Relaxed structures: CoPt2NiSi2

Biaxial strain was applied to CoPt2NiSi2 in the (0001) plane. Positive strain is tensile. The atoms and the rest of the lattice relaxed, so that the only stress is the imposed one.

CoPt2NiSi2 (R3m), relaxed in LDA (VASP):
{"group": "R3m", "cell": {"a": 3.799, "c": 19.075}, "sites": [["Co", "3a", 0, 0, 0.9564], ["Ni", "3a", 0, 0, 0.5428], ["Pt", "3a", 0, 0, 0.1277], ["Pt", "3a", 0, 0, 0.3732], ["Si", "3a", 0, 0, 0.6593], ["Si", "3a", 0, 0, 0.8406]]}

CoPt2NiSi2 (R3m), relaxed in SCAN+rVV10 (VASP):
{"group": "R3m", "cell": {"a": 3.788, "c": 19.122}, "sites": [["Co", "3a", 0, 0, 0.9559], ["Ni", "3a", 0, 0, 0.5435], ["Pt", "3a", 0, 0, 0.1278], ["Pt", "3a", 0, 0, 0.373], ["Si", "3a", 0, 0, 0.6599], ["Si", "3a", 0, 0, 0.8399]]}

CoPt2NiSi2 (R3m), relaxed in r2SCAN+rVV10 (our DFT code):
{"group": "R3m", "cell": {"a": 3.803, "c": 19.427}, "sites": [["Co", "3a", 0, 0, 0.0445], ["Ni", "3a", 0, 0, 0.4562], ["Pt", "3a", 0, 0, 0.6274], ["Pt", "3a", 0, 0, 0.8717], ["Si", "3a", 0, 0, 0.1591], ["Si", "3a", 0, 0, 0.3411]]}

CoPt2NiSi2 (R3m), relaxed in HSE06 (our DFT code):
{"group": "R3m", "cell": {"a": 3.818, "c": 19.129}, "sites": [["Co", "3a", 0, 0, 0.9555], ["Ni", "3a", 0, 0, 0.5437], ["Pt", "3a", 0, 0, 0.1283], ["Pt", "3a", 0, 0, 0.3727], ["Si", "3a", 0, 0, 0.6602], ["Si", "3a", 0, 0, 0.8396]]}

CoPt2NiSi2 (R3m), relaxed in optB88-vdW (SIESTA):
{"group": "R3m", "cell": {"a": 3.87, "c": 19.623}, "sites": [["Co", "3a", 0, 0, 0.0443], ["Ni", "3a", 0, 0, 0.4566], ["Pt", "3a", 0, 0, 0.6265], ["Pt", "3a", 0, 0, 0.8725], ["Si", "3a", 0, 0, 0.1594], ["Si", "3a", 0, 0, 0.3407]]}

CoPt2NiSi2 (R3m), -0.75% biaxial strain in the (0001) plane, relaxed in r2SCAN (our DFT code):
{"group": "R3m", "cell": {"a": 3.778, "c": 19.79}, "sites": [["Co", "3a", 0, 0, 0.9548], ["Ni", "3a", 0, 0, 0.5445], ["Pt", "3a", 0, 0, 0.1284], ["Pt", "3a", 0, 0, 0.3724], ["Si", "3a", 0, 0, 0.6582], ["Si", "3a", 0, 0, 0.8418]]}

CoPt2NiSi2 (R3m), -0.75% biaxial strain in the (0001) plane, relaxed in PBEsol (our DFT code):
{"group": "R3m", "cell": {"a": 3.794, "c": 19.36}, "sites": [["Co", "3a", 0, 0, 0.0443], ["Ni", "3a", 0, 0, 0.4565], ["Pt", "3a", 0, 0, 0.6268], ["Pt", "3a", 0, 0, 0.8723], ["Si", "3a", 0, 0, 0.1595], ["Si", "3a", 0, 0, 0.3406]]}

CoPt2NiSi2 (R3m), -0.75% biaxial strain in the (0001) plane, relaxed in SCAN+rVV10 (VASP):
{"group": "R3m", "cell": {"a": 3.76, "c": 19.351}, "sites": [["Co", "3a", 0, 0, 0.9553], ["Ni", "3a", 0, 0, 0.5441], ["Pt", "3a", 0, 0, 0.1277], ["Pt", "3a", 0, 0, 0.3729], ["Si", "3a", 0, 0, 0.6594], ["Si", "3a", 0, 0, 0.8405]]}

CoPt2NiSi2 (R3m), -0.75% biaxial strain in the (0001) plane, relaxed in r2SCAN+rVV10 (our DFT code):
{"group": "R3m", "cell": {"a": 3.775, "c": 19.649}, "sites": [["Co", "3a", 0, 0, 0.955], ["Ni", "3a", 0, 0, 0.5443], ["Pt", "3a", 0, 0, 0.1282], ["Pt", "3a", 0, 0, 0.3726], ["Si", "3a", 0, 0, 0.6584], ["Si", "3a", 0, 0, 0.8415]]}

CoPt2NiSi2 (R3m), -0.75% biaxial strain in the (0001) plane, relaxed in HSE06 (our DFT code):
{"group": "R3m", "cell": {"a": 3.789, "c": 19.354}, "sites": [["Co", "3a", 0, 0, 0.9551], ["Ni", "3a", 0, 0, 0.5442], ["Pt", "3a", 0, 0, 0.1282], ["Pt", "3a", 0, 0, 0.3727], ["Si", "3a", 0, 0, 0.6595], ["Si", "3a", 0, 0, 0.8403]]}

CoPt2NiSi2 (R3m), +0.75% biaxial strain in the (0001) plane, relaxed in r2SCAN (our DFT code):
{"group": "R3m", "cell": {"a": 3.835, "c": 19.347}, "sites": [["Co", "3a", 0, 0, 0.0442], ["Ni", "3a", 0, 0, 0.4566], ["Pt", "3a", 0, 0, 0.6276], ["Pt", "3a", 0, 0, 0.8715], ["Si", "3a", 0, 0, 0.1593], ["Si", "3a", 0, 0, 0.3408]]}

CoPt2NiSi2 (R3m), +0.75% biaxial strain in the (0001) plane, relaxed in PBEsol (our DFT code):
{"group": "R3m", "cell": {"a": 3.851, "c": 18.892}, "sites": [["Co", "3a", 0, 0, 0.9568], ["Ni", "3a", 0, 0, 0.5423], ["Pt", "3a", 0, 0, 0.1278], ["Pt", "3a", 0, 0, 0.3733], ["Si", "3a", 0, 0, 0.6606], ["Si", "3a", 0, 0, 0.8393]]}

CoPt2NiSi2 (R3m), +0.75% biaxial strain in the (0001) plane, relaxed in SCAN+rVV10 (VASP):
{"group": "R3m", "cell": {"a": 3.817, "c": 18.911}, "sites": [["Co", "3a", 0, 0, 0.0436], ["Ni", "3a", 0, 0, 0.4569], ["Pt", "3a", 0, 0, 0.6271], ["Pt", "3a", 0, 0, 0.8722], ["Si", "3a", 0, 0, 0.1607], ["Si", "3a", 0, 0, 0.3395]]}

CoPt2NiSi2 (R3m), +0.75% biaxial strain in the (0001) plane, relaxed in r2SCAN+rVV10 (our DFT code):
{"group": "R3m", "cell": {"a": 3.832, "c": 19.207}, "sites": [["Co", "3a", 0, 0, 0.956], ["Ni", "3a", 0, 0, 0.5432], ["Pt", "3a", 0, 0, 0.1283], ["Pt", "3a", 0, 0, 0.3726], ["Si", "3a", 0, 0, 0.6595], ["Si", "3a", 0, 0, 0.8404]]}

CoPt2NiSi2 (R3m), +0.75% biaxial strain in the (0001) plane, relaxed in HSE06 (our DFT code):
{"group": "R3m", "cell": {"a": 3.846, "c": 18.902}, "sites": [["Co", "3a", 0, 0, 0.044], ["Ni", "3a", 0, 0, 0.4567], ["Pt", "3a", 0, 0, 0.6273], ["Pt", "3a", 0, 0, 0.8717], ["Si", "3a", 0, 0, 0.1612], ["Si", "3a", 0, 0, 0.3391]]}

CoPt2NiSi2 (R3m), +1.5% biaxial strain in the (0001) plane, relaxed in r2SCAN (our DFT code):
{"group": "R3m", "cell": {"a": 3.864, "c": 19.129}, "sites": [["Co", "3a", 0, 0, 0.9563], ["Ni", "3a", 0, 0, 0.5429], ["Pt", "3a", 0, 0, 0.1285], ["Pt", "3a", 0, 0, 0.3725], ["Si", "3a", 0, 0, 0.6597], ["Si", "3a", 0, 0, 0.8401]]}

CoPt2NiSi2 (R3m), +1.5% biaxial strain in the (0001) plane, relaxed in PBEsol (our DFT code):
{"group": "R3m", "cell": {"a": 3.88, "c": 18.663}, "sites": [["Co", "3a", 0, 0, 0.0425], ["Ni", "3a", 0, 0, 0.4584], ["Pt", "3a", 0, 0, 0.6267], ["Pt", "3a", 0, 0, 0.8722], ["Si", "3a", 0, 0, 0.1614], ["Si", "3a", 0, 0, 0.3388]]}

CoPt2NiSi2 (R3m), +1.5% biaxial strain in the (0001) plane, relaxed in LDA (VASP):
{"group": "R3m", "cell": {"a": 3.856, "c": 18.616}, "sites": [["Co", "3a", 0, 0, 0.9576], ["Ni", "3a", 0, 0, 0.5415], ["Pt", "3a", 0, 0, 0.1278], ["Pt", "3a", 0, 0, 0.3733], ["Si", "3a", 0, 0, 0.6605], ["Si", "3a", 0, 0, 0.8394]]}

CoPt2NiSi2 (R3m), +1.5% biaxial strain in the (0001) plane, relaxed in SCAN+rVV10 (VASP):
{"group": "R3m", "cell": {"a": 3.845, "c": 18.708}, "sites": [["Co", "3a", 0, 0, 0.9567], ["Ni", "3a", 0, 0, 0.5427], ["Pt", "3a", 0, 0, 0.1279], ["Pt", "3a", 0, 0, 0.3729], ["Si", "3a", 0, 0, 0.6611], ["Si", "3a", 0, 0, 0.8386]]}

CoPt2NiSi2 (R3m), +1.5% biaxial strain in the (0001) plane, relaxed in r2SCAN+rVV10 (our DFT code):
{"group": "R3m", "cell": {"a": 3.86, "c": 18.984}, "sites": [["Co", "3a", 0, 0, 0.0435], ["Ni", "3a", 0, 0, 0.4574], ["Pt", "3a", 0, 0, 0.6273], ["Pt", "3a", 0, 0, 0.8716], ["Si", "3a", 0, 0, 0.1602], ["Si", "3a", 0, 0, 0.34]]}

CoPt2NiSi2 (R3m), +1.5% biaxial strain in the (0001) plane, relaxed in HSE06 (our DFT code):
{"group": "R3m", "cell": {"a": 3.875, "c": 18.687}, "sites": [["Co", "3a", 0, 0, 0.9564], ["Ni", "3a", 0, 0, 0.5429], ["Pt", "3a", 0, 0, 0.1283], ["Pt", "3a", 0, 0, 0.3728], ["Si", "3a", 0, 0, 0.6615], ["Si", "3a", 0, 0, 0.8381]]}

CoPt2NiSi2 (R3m), +1.5% biaxial strain in the (0001) plane, relaxed in optB88-vdW (SIESTA):
{"group": "R3m", "cell": {"a": 3.928, "c": 19.173}, "sites": [["Co", "3a", 0, 0, 0.9569], ["Ni", "3a", 0, 0, 0.5423], ["Pt", "3a", 0, 0, 0.1276], ["Pt", "3a", 0, 0, 0.3734], ["Si", "3a", 0, 0, 0.6604], ["Si", "3a", 0, 0, 0.8395]]}

CoPt2NiSi2 (R3m), +1.5% biaxial strain in the (0001) plane, other dimensions held, relaxed in r2SCAN (our DFT code):
{"group": "R3m", "cell": {"a": 3.864, "c": 19.566}, "sites": [["Co", "3a", 0, 0, 0.9557], ["Ni", "3a", 0, 0, 0.5436], ["Pt", "3a", 0, 0, 0.1288], ["Pt", "3a", 0, 0, 0.3721], ["Si", "3a", 0, 0, 0.6589], ["Si", "3a", 0, 0, 0.841]]}

CoPt2NiSi2 (R3m), +1.5% biaxial strain in the (0001) plane, other dimensions held, relaxed in PBEsol (our DFT code):
{"group": "R3m", "cell": {"a": 3.88, "c": 19.126}, "sites": [["Co", "3a", 0, 0, 0.0432], ["Ni", "3a", 0, 0, 0.4576], ["Pt", "3a", 0, 0, 0.627], ["Pt", "3a", 0, 0, 0.872], ["Si", "3a", 0, 0, 0.1604], ["Si", "3a", 0, 0, 0.3397]]}

CoPt2NiSi2 (R3m), +1.5% biaxial strain in the (0001) plane, other dimensions held, relaxed in SCAN+rVV10 (VASP):
{"group": "R3m", "cell": {"a": 3.845, "c": 19.122}, "sites": [["Co", "3a", 0, 0, 0.9563], ["Ni", "3a", 0, 0, 0.543], ["Pt", "3a", 0, 0, 0.1281], ["Pt", "3a", 0, 0, 0.3727], ["Si", "3a", 0, 0, 0.6603], ["Si", "3a", 0, 0, 0.8395]]}

CoPt2NiSi2 (R3m), +1.5% biaxial strain in the (0001) plane, other dimensions held, relaxed in r2SCAN+rVV10 (our DFT code):
{"group": "R3m", "cell": {"a": 3.86, "c": 19.426}, "sites": [["Co", "3a", 0, 0, 0.0441], ["Ni", "3a", 0, 0, 0.4567], ["Pt", "3a", 0, 0, 0.6277], ["Pt", "3a", 0, 0, 0.8714], ["Si", "3a", 0, 0, 0.1593], ["Si", "3a", 0, 0, 0.3408]]}

CoPt2NiSi2 (R3m), +1.5% biaxial strain in the (0001) plane, other dimensions held, relaxed in HSE06 (our DFT code):
{"group": "R3m", "cell": {"a": 3.875, "c": 19.128}, "sites": [["Co", "3a", 0, 0, 0.9558], ["Ni", "3a", 0, 0, 0.5434], ["Pt", "3a", 0, 0, 0.1285], ["Pt", "3a", 0, 0, 0.3725], ["Si", "3a", 0, 0, 0.6606], ["Si", "3a", 0, 0, 0.8391]]}
